Relaxed structures: Cd2Si2PSbAs2

In Cd2Si2PSbAs2, a fraction x of the Si atoms was replaced by Ge. Every composition used one cell of 8 atoms with 2 of these sites, and the atoms and the lattice relaxed.

Cd2Si2PSbAs2 (C2), relaxed in MS0 (VASP):
{"group": "C2", "cell": {"a": 12.452, "b": 5.943, "c": 5.968, "beta": 116.9}, "sites": [["As", "4c", 0.2499, 0.763, 0.2879], ["Cd", "4c", 0.1264, 0.9885, 0.8602], ["P", "2b", 0, 0.7183, 0.5], ["Sb", "2a", 0, 0.2919, 0], ["Si", "4c", 0.1271, 0.5238, 0.395]]}

Cd2SiGePSbAs2 (P1), relaxed in PBEsol (our DFT code):
8
Lattice="-2.9843 6.287 -0.0244 2.9701 6.2802 -0.0185 -0.0022 -2.7141 -5.3195" pbc="T T T"
Sb -1.288 3.557 -5.293
Cd -0.087 -0.725 -4.564
As -1.448 7.505 -3.878
Si 0.144 3.037 -3.239
P 1.339 4.88 -2.697
Ge 0.126 6.813 -2.112
As -1.374 2.409 -1.514
Cd -0.094 10.583 -0.814

Cd2SiGePSbAs2 (P1), relaxed in MS0 (VASP):
8
Lattice="-2.9924 6.3112 -0.0302 2.9791 6.3047 -0.023 -0.0035 -2.7203 -5.3473" pbc="T T T"
Sb -1.275 3.585 -5.329
Cd -0.08 -0.746 -4.609
As -1.47 7.539 -3.9
Si 0.142 3.06 -3.25
P 1.335 4.901 -2.706
Ge 0.112 6.835 -2.151
As -1.39 2.407 -1.538
Cd -0.065 10.643 -0.796

Cd2SiGePSbAs2 (P1), relaxed in HSE06 (our DFT code):
8
Lattice="-3.0051 6.3018 -0.0087 2.9908 6.295 -0.0027 -0.0023 -2.734 -5.3626" pbc="T T T"
Sb -1.273 3.554 -5.322
Cd -0.085 -0.744 -4.603
As -1.461 7.522 -3.863
Si 0.142 3.037 -3.255
P 1.329 4.887 -2.701
Ge 0.124 6.824 -2.111
As -1.386 2.398 -1.541
Cd -0.09 10.609 -0.784

Cd2SiGePSbAs2 (P1), relaxed in LDA (CP2K):
8
Lattice="-2.9584 6.2507 -0.0314 2.9457 6.2446 -0.0268 -0.0013 -2.692 -5.2689" pbc="T T T"
Sb -1.273 3.545 -5.257
Cd -0.08 -0.718 -4.532
As -1.435 7.461 -3.851
Si 0.142 3.027 -3.215
P 1.328 4.861 -2.678
Ge 0.126 6.775 -2.103
As -1.371 2.395 -1.502
Cd -0.086 10.524 -0.807

Cd2Ge2PSbAs2 (C2), relaxed in PBEsol (our DFT code):
{"group": "C2", "cell": {"a": 12.743, "b": 5.993, "c": 6.003, "beta": 116.75}, "sites": [["As", "4c", 0.2497, 0.764, 0.274], ["Cd", "4c", 0.1269, 0.9866, 0.855], ["Ge", "4c", 0.127, 0.524, 0.3923], ["P", "2b", 0, 0.732, 0.5], ["Sb", "2a", 0, 0.2795, 0]]}

Cd2Ge2PSbAs2 (C2), relaxed in MS0 (VASP):
{"group": "C2", "cell": {"a": 12.762, "b": 6.032, "c": 6.028, "beta": 116.69}, "sites": [["As", "4c", 0.2496, 0.2599, 0.7227], ["Cd", "4c", 0.1264, 0.9881, 0.8624], ["Ge", "4c", 0.1268, 0.524, 0.3964], ["P", "2b", 0, 0.7319, 0.5], ["Sb", "2a", 0, 0.2848, 0]]}

Cd2Ge2PSbAs2 (C2), relaxed in HSE06 (our DFT code):
{"group": "C2", "cell": {"a": 12.773, "b": 6.031, "c": 6.048, "beta": 116.82}, "sites": [["As", "4c", 0.2498, 0.7637, 0.2783], ["Cd", "4c", 0.1268, 0.9872, 0.8563], ["Ge", "4c", 0.127, 0.5234, 0.3923], ["P", "2b", 0, 0.7285, 0.5], ["Sb", "2a", 0, 0.2838, 0]]}

Cd2Ge2PSbAs2 (C2), relaxed in LDA (CP2K):
{"group": "C2", "cell": {"a": 12.647, "b": 5.938, "c": 5.945, "beta": 116.75}, "sites": [["As", "4c", 0.2499, 0.7631, 0.2748], ["Cd", "4c", 0.1272, 0.9875, 0.8571], ["Ge", "4c", 0.1269, 0.5238, 0.3925], ["P", "2b", 0, 0.7313, 0.5], ["Sb", "2a", 0, 0.2806, 0]]}
